Relaxed structures: Pb2BiNbO6

A uniaxial stress strained Pb2BiNbO6 along [001]. Positive strain is tensile. Indices refer to the conventional cell of the ordered crystal (Amm2). The atoms and the rest of the lattice relaxed, so that the only stress is the imposed one.

Pb2BiNbO6 (Amm2), unstable to distortion according to a learned potential, relaxed in PBE (VASP):
{"group": "Amm2", "cell": {"a": 8.066, "b": 6.395, "c": 7.022}, "sites": [["Bi", "2a", 0, 0, 0.4987], ["Nb", "2b", 0.5, 0, 0.4714], ["O", "4c", 0.2829, 0, 0.5847], ["O", "4d", 0, 0.2177, 0.8093], ["O", "4e", 0.5, 0.2303, 0.3173], ["Pb", "4c", 0.2341, 0, 0.9106]]}

Pb2BiNbO6 (Amm2), -2% uniaxial strain along [001], relaxed in PBE (VASP):
{"group": "Amm2", "cell": {"a": 8.089, "b": 6.423, "c": 6.881}, "sites": [["Bi", "2a", 0, 0, 0.4993], ["Nb", "2b", 0.5, 0, 0.4711], ["O", "4c", 0.2822, 0, 0.5842], ["O", "4d", 0, 0.2142, 0.8081], ["O", "4e", 0.5, 0.2293, 0.3136], ["Pb", "4c", 0.2335, 0, 0.9158]]}

Pb2BiNbO6 (Amm2), -1% uniaxial strain along [001], relaxed in PBE (VASP):
{"group": "Amm2", "cell": {"a": 8.077, "b": 6.408, "c": 6.951}, "sites": [["Bi", "2a", 0, 0, 0.499], ["Nb", "2b", 0.5, 0, 0.4713], ["O", "4c", 0.2826, 0, 0.5845], ["O", "4d", 0, 0.216, 0.8087], ["O", "4e", 0.5, 0.2298, 0.3155], ["Pb", "4c", 0.2338, 0, 0.9132]]}

Pb2BiNbO6 (Amm2), +1% uniaxial strain along [001], relaxed in PBE (VASP):
{"group": "Amm2", "cell": {"a": 8.055, "b": 6.385, "c": 7.092}, "sites": [["Bi", "2a", 0, 0, 0.4983], ["Nb", "2b", 0.5, 0, 0.4715], ["O", "4c", 0.2833, 0, 0.5849], ["O", "4d", 0, 0.2194, 0.8101], ["O", "4e", 0.5, 0.2307, 0.319], ["Pb", "4c", 0.2345, 0, 0.9081]]}

Pb2BiNbO6 (Amm2), +2% uniaxial strain along [001], relaxed in PBE (VASP):
{"group": "Amm2", "cell": {"a": 8.044, "b": 6.375, "c": 7.162}, "sites": [["Bi", "2a", 0, 0, 0.4978], ["Nb", "2b", 0.5, 0, 0.4715], ["O", "4c", 0.2837, 0, 0.5851], ["O", "4d", 0, 0.221, 0.8109], ["O", "4e", 0.5, 0.231, 0.3206], ["Pb", "4c", 0.2348, 0, 0.9057]]}

Pb2BiNbO6 (Amm2), +2% uniaxial strain along [001], other dimensions held, relaxed in PBE (VASP):
{"group": "Amm2", "cell": {"a": 8.067, "b": 6.395, "c": 7.162}, "sites": [["Bi", "2a", 0, 0, 0.4976], ["Nb", "2b", 0.5, 0, 0.4717], ["O", "4c", 0.2836, 0, 0.5848], ["O", "4d", 0, 0.2208, 0.8116], ["O", "4e", 0.5, 0.2303, 0.3209], ["Pb", "4c", 0.2345, 0, 0.9051]]}
